BaSr2CaSe2S2 (P2/m)

This crystal was derived from BaSr2CaSe4 (P2/m) by replacing 50% of the Se by S in an ordered pattern.

Our DFT code relaxed the cell in r2SCAN, with our DFT code's soft PAW datasets, plane waves to 500 eV, Gaussian smearing of 0.02 eV. That geometry also served for the hybrid HSE06 (our DFT code). A copy was also relaxed with PBEsol (our DFT code).

Computing times, on virtual CPUs of a shared AMD EPYC server
Method | k-points | One run
r2SCAN (our DFT code) | 3×6×3 | 46 s on 1 CPU
PBEsol (our DFT code) | 3×6×3 | 25 s on 1 CPU
r2SCAN+D3(BJ)-ATM (our DFT code) | 3×6×3 | 33 s on 1 CPU
r2SCAN0 (VASP) | 2×3×2 | not given
HSE06 (our DFT code) | 2×3×2 | 49 s on 1 CPU
One run is the wall time to compute the 8-atom cell from scratch, at fixed geometry with those k-points, plus any analysis of its bands, orbitals and charges, which differs between methods.

The formation energy's elemental references include the S8 molecule.

Property | r2SCAN | HSE06 | PBEsol
Band gap (eV) | 2.56 | 3.05 | 1.95
Formation energy (eV/atom) | −2.356 | n/a | −2.075
Volume per atom (Å³) | 29.69 | n/a | 28.59
Mean static permittivity | 14.4 | n/a | 15.5
Bulk modulus (GPa) | n/a | n/a | 48
Harmonic-mean hole mass (m_e) | 0.51 | n/a | 0.44

In r2SCAN the gap is direct; the valence edge is mainly Se p and S p; the conduction edge is mainly Sr d and Ba d. r2SCAN0 typically makes a semiconductor's gap 0.7 eV too wide. The hybrid r2SCAN0 in the program VASP disagrees on the band gap, giving 3.99 eV.

At 0 K, r2SCAN finds no imaginary vibration at the zone centre. Its r2SCAN energy of mixing from BaSr2CaSe4 and BaSr2CaS4 in the P2/m structure is +24 meV/atom.

The crystal is monoclinic (P2/m). Its primitive cell in extended XYZ format, in Å:
8
Lattice="7.5523 0 0.0382 0 4.3933 0 -2.4789 0 7.1472" pbc="T T T"
Ca -1.239 2.197 3.574
S 0.039 0 5.289
S 5.035 0 1.896
Se 1.265 2.197 1.905
Se 3.808 2.197 5.28
Sr 3.776 2.197 0.019
Sr 2.537 0 3.593
Ba 0 0 0